Relaxed structures: Ge2SiN4

A uniaxial stress strained Ge2SiN4 along [010]. Positive strain is tensile. Indices refer to the conventional cell of the ordered crystal (Cc). On the cubic axes of the simpler crystal in which Si and Ge aren't told apart, [010] is of the type <110>. The atoms and the rest of the lattice relaxed, so that the only stress is the imposed one.

Ge2SiN4 (Cc), -1% uniaxial strain along [010], relaxed in r2SCAN:
{"group": "Cc", "cell": {"a": 6.757, "b": 9.352, "c": 5.788, "beta": 125.57}, "sites": [["Ge", "4a", 0.2474, 0.1246, 0.245], ["Ge", "4a", 0.4423, 0.1892, 0.8828], ["N", "4a", 0.0103, 0.4974, 0.9476], ["N", "4a", 0.224, 0.2192, 0.5032], ["N", "4a", 0.3084, 0.2589, 0.0608], ["N", "4a", 0.4575, 0.474, 0.4882], ["Si", "4a", 0.3102, 0.4406, 0.1225]]}

Ge2SiN4 (Cc), -1% uniaxial strain along [010], relaxed in PBEsol:
{"group": "Cc", "cell": {"a": 6.775, "b": 9.356, "c": 5.796, "beta": 125.62}, "sites": [["Ge", "4a", 0.2472, 0.1244, 0.2447], ["Ge", "4a", 0.4424, 0.1894, 0.8832], ["N", "4a", 0.0103, 0.4974, 0.9494], ["N", "4a", 0.2252, 0.2203, 0.5033], ["N", "4a", 0.3064, 0.2589, 0.0588], ["N", "4a", 0.4583, 0.475, 0.4882], ["Si", "4a", 0.3101, 0.4409, 0.1223]]}

Ge2SiN4 (Cc), -2% uniaxial strain along [010], relaxed in r2SCAN:
{"group": "Cc", "cell": {"a": 6.799, "b": 9.258, "c": 5.796, "beta": 125.74}, "sites": [["Ge", "4a", 0.2477, 0.1242, 0.2449], ["Ge", "4a", 0.4424, 0.1902, 0.8828], ["N", "4a", 0.0113, 0.4973, 0.949], ["N", "4a", 0.2237, 0.219, 0.5027], ["N", "4a", 0.3076, 0.2584, 0.0593], ["N", "4a", 0.4574, 0.4742, 0.4887], ["Si", "4a", 0.31, 0.4413, 0.1225]]}

Ge2SiN4 (Cc), -2% uniaxial strain along [010], relaxed in PBEsol:
{"group": "Cc", "cell": {"a": 6.82, "b": 9.262, "c": 5.804, "beta": 125.8}, "sites": [["Ge", "4a", 0.2476, 0.1241, 0.2447], ["Ge", "4a", 0.4426, 0.1905, 0.8835], ["N", "4a", 0.0113, 0.4973, 0.951], ["N", "4a", 0.2248, 0.2201, 0.5027], ["N", "4a", 0.3055, 0.2585, 0.0571], ["N", "4a", 0.4582, 0.4752, 0.4887], ["Si", "4a", 0.3098, 0.4416, 0.1223]]}

Ge2SiN4 (Cc), -3% uniaxial strain along [010], relaxed in r2SCAN:
{"group": "Cc", "cell": {"a": 6.842, "b": 9.163, "c": 5.804, "beta": 125.91}, "sites": [["Ge", "4a", 0.248, 0.1238, 0.2449], ["Ge", "4a", 0.4426, 0.1913, 0.8831], ["N", "4a", 0.0122, 0.4972, 0.9505], ["N", "4a", 0.2234, 0.2189, 0.5023], ["N", "4a", 0.3068, 0.258, 0.0576], ["N", "4a", 0.4573, 0.4744, 0.4891], ["Si", "4a", 0.3097, 0.4419, 0.1225]]}

Ge2SiN4 (Cc), -3% uniaxial strain along [010], relaxed in PBEsol:
{"group": "Cc", "cell": {"a": 6.867, "b": 9.167, "c": 5.811, "beta": 126.0}, "sites": [["Ge", "4a", 0.248, 0.1237, 0.2447], ["Ge", "4a", 0.443, 0.1917, 0.8839], ["N", "4a", 0.0123, 0.4972, 0.9527], ["N", "4a", 0.2246, 0.2201, 0.5023], ["N", "4a", 0.3044, 0.258, 0.0552], ["N", "4a", 0.4582, 0.4755, 0.4891], ["Si", "4a", 0.3095, 0.4423, 0.1221]]}

Ge2SiN4 (Cc), -3% uniaxial strain along [010], other dimensions held, relaxed in r2SCAN:
{"group": "Cc", "cell": {"a": 6.722, "b": 9.163, "c": 5.776, "beta": 125.4}, "sites": [["Ge", "4a", 0.2481, 0.124, 0.2448], ["Ge", "4a", 0.4414, 0.1907, 0.8812], ["N", "4a", 0.0112, 0.4976, 0.9524], ["N", "4a", 0.2253, 0.2199, 0.5028], ["N", "4a", 0.305, 0.2585, 0.0568], ["N", "4a", 0.4586, 0.475, 0.4884], ["Si", "4a", 0.3104, 0.4417, 0.1236]]}

Ge2SiN4 (Cc), -3% uniaxial strain along [010], other dimensions held, relaxed in PBEsol:
{"group": "Cc", "cell": {"a": 6.731, "b": 9.167, "c": 5.789, "beta": 125.44}, "sites": [["Ge", "4a", 0.2482, 0.1239, 0.2446], ["Ge", "4a", 0.4412, 0.191, 0.8813], ["N", "4a", 0.0111, 0.4977, 0.9554], ["N", "4a", 0.2268, 0.2214, 0.5027], ["N", "4a", 0.3023, 0.2586, 0.0541], ["N", "4a", 0.4599, 0.4762, 0.4883], ["Si", "4a", 0.3105, 0.4421, 0.1236]]}
